Sc2PdCu2 (I4/mmm)

The starting structure is a calculated one from the Alexandria database (agm003404459).

Method
Structure relaxed by r2SCAN in our DFT code. Relaxed separately: PBEsol (our DFT code) and the machine-learned potential PET-OMat-S.

Computing times, on virtual CPUs of a shared Intel Xeon server
Method | k-points | One run
r2SCAN (our DFT code) | 11×11×11 | 1.9 min on 1 CPU
r2SCAN (GPAW) | 11×11×11 | not given
PBEsol (our DFT code) | 11×11×11 | 82 s on 1 CPU
v2-sregTM (VASP) | 11×11×11 | not given
r2SCAN+SOC (our DFT code) | 11×11×11 | 2.8 min on 2 CPUs
HSE06 (our DFT code) | 10×10×10 | 2.6 min on 8 CPUs
PET-OMat-S | n/a | under 1 s on 1 CPU
One run is the wall time to compute the 5-atom cell from scratch, at fixed geometry with those k-points, plus any analysis of its bands, orbitals and charges, which differs between methods.

The density of states is a broadened average over interpolated bands, and can be 20% or more from the value at the Fermi level itself.

Structure
The crystal is tetragonal, I4/mmm (No. 139), with a = 3.299 Å, c = 14.765 Å. Its sites are Sc 4e (0, 0, 0.3907); Cu 4e (0, 0, 0.2095); Pd 2a (0, 0, 0).

Properties
Method | Formation energy (eV/atom) | Volume per atom (Å³) | Bulk modulus (GPa) | Density of states at E_F (states/eV per atom)
r2SCAN | −0.517 | 16.07 | n/a | 0.41
PBEsol | −0.502 | 15.71 | 119 | 0.44
PET-OMat-S | −0.505 | 16.41 | 104 | n/a

It has no band gap in r2SCAN. It has none in HSE06 either.

Stability
At 0 K, PBEsol finds no imaginary vibration at the zone centre.